Computed properties of ScSbGa2O6 (Pcc2)

This crystal was derived from BiGaO3 (Pcca) by replacing Bi by Sc, then replacing 50% of the Sc by Sb in an ordered pattern.

HSE06: hybrid DFT (our DFT code), gave the structure
r2SCAN: meta-GGA DFT (our DFT code), relaxed for itself
HSEsol+SOC: hybrid DFT (our DFT code), relaxed for itself

Computing times, on virtual CPUs of a shared AMD EPYC server
Method | k-points | One run
HSE06 (our DFT code) | 3×3×2 | 76 s on 2 CPUs
r2SCAN (our DFT code) | 4×5×3 | 67 s on 1 CPU
mBJ (VASP) | 4×5×3 | not given
HLE17 (VASP) | 4×5×3 | not given
HSEsol+SOC (our DFT code) | 3×3×2 | 4.6 min on 4 CPUs
HSE06+BSE (VASP) | 5×5×3 | not given
One run is the wall time to compute the 20-atom cell from scratch, at fixed geometry with those k-points, plus any analysis of its bands, orbitals and charges, which differs between methods. Semilocal runs correct the energies, forces and stresses of HSE06 (our DFT code) and HSEsol+SOC (our DFT code) for a coarse k-mesh, and a single run's time leaves them out. The time of a method with +BSE in its name includes its semilocal bands and screening, but not the run whose gap it borrows.

HSEsol is HSE06's screened hybrid on PBEsol in place of PBE. The HSE06 k-mesh is coarse, which can put its gap about 0.05 eV off.

Property | HSE06 | r2SCAN | HSEsol+SOC
Band gap (eV) | 3.50 | 2.71 | 3.37
Formation energy (eV/atom) | −2.141 | −2.262 | n/a
Volume per atom (Å³) | 12.73 | 12.67 | 12.34
Harmonic-mean electron mass (m_e) | n/a | n/a | 1.214

PBEsol in our DFT code disagrees on the harmonic-mean electron mass, giving 0.669 m_e. Excitons were added by the Bethe-Salpeter equation (HSE06+BSE, in VASP), on r2SCAN bands moved rigidly to the gap of HSE06. The equation's k-mesh and limited bands can put its refractive index 5% off, or 10% near the absorption edge. HSE06's gap is often 1 to 3 eV too narrow in a wide-gap crystal, and about 1 eV in a thin film, which puts the excitons too low by as much, and an index up to 15% too high. In HSE06+BSE, the mean refractive index at 589 nm is 2.22.

At 0 K, HSE06 finds it unstable, with imaginary vibration at the zone centre (down to 45i cm⁻¹).

The crystal is orthorhombic (Pcc2). Its primitive cell in POSCAR format:
ScSbGa2O6
1.0
5.2269 0 0
0 4.8802 0
0 0 9.9787
O Ga Sb Sc
12 4 2 2
Direct
0.4735 0.322 0.2654
0.4735 0.678 0.7654
0.0265 0.678 0.2654
0.0265 0.322 0.7654
0.5826 0.2202 0.9406
0.4141 0.7614 0.048
0.9174 0.7798 0.9406
0.0859 0.2386 0.048
0.0859 0.7614 0.548
0.9174 0.2202 0.4406
0.4141 0.2386 0.548
0.5826 0.7798 0.4406
0.75 0.5 0.3524
0.25 0.5 0.6481
0.25 0.5 0.1481
0.75 0.5 0.8524
0.75 0 0.0895
0.75 0 0.5895
0.25 0 0.9021
0.25 0 0.4021

Sc has 6 O at 2.05 to 2.39 Å; Ga has 4 O at 1.83 to 1.90 Å; Sb has 4 O at 2.03 to 2.15 Å.